In2PSb (Ima2)

The starting structure is that of InP (F-43m), with 1/2 of the P replaced by Sb in one ordered arrangement.

Method
Structure relaxed by r2SCAN in our DFT code. Also run on that structure: the hybrid HISS+SOC (our DFT code). Relaxed separately: PBEsol (our DFT code).

Computing times, on virtual CPUs of a shared AMD EPYC server
Method | k-points | One run
r2SCAN (our DFT code) | 4×4×4 | 1.7 min on 2 CPUs
r2SCAN (VASP) | 4×4×4 | not given
PBEsol (our DFT code) | 4×4×4 | 1.7 min on 1 CPU
r2SCAN+SOC (our DFT code) | 4×4×4 | 98 s on 4 CPUs
HISS+SOC (our DFT code) | 2×2×2 | 2.3 min on 6 CPUs
One run is the wall time to compute the 16-atom cell from scratch, at fixed geometry with those k-points, plus any analysis of its bands, orbitals and charges, which differs between methods.

The formation energy's elemental references include orthorhombic P. HISS is a doubly range-separated hybrid on PBE, with exact exchange only at middle range.

Structure
The crystal is orthorhombic (Ima2). Its primitive cell in POSCAR format:
In2PSb
1.0
-4.4027 4.4147 6.2339
4.4027 -4.4147 6.2339
4.4027 4.4147 -6.2339
P In Sb
4 8 4
Direct
0.3771 0.8744 0.0028
0.8751 0.3751 0.5
0.8716 0.3744 0.9972
0.8751 0.8751 0
0.764 0.012 0.776
0.7665 0.5068 0.7598
0.2361 0.988 0.224
0.2267 0.4923 0.2345
0.747 0.0068 0.2402
0.764 0.488 0.2519
0.2578 0.9923 0.7655
0.2361 0.512 0.7481
0.3762 0.3762 0
0.8754 0.8753 0.5
0.3753 0.3753 0.5
0.3762 0.8762 0.5

Properties
Band gap (eV): r2SCAN gives 0.00, HISS+SOC gives 0.14, PBEsol gives 0.00
Formation energy (eV/atom): r2SCAN gives −0.251, PBEsol gives −0.087
Volume per atom (Å³): r2SCAN gives 30.29, PBEsol gives 29.80
Bulk modulus (GPa): PBEsol gives 52

It has no band gap in r2SCAN.

Stability
At 0 K, PBEsol finds no imaginary vibration at the zone centre.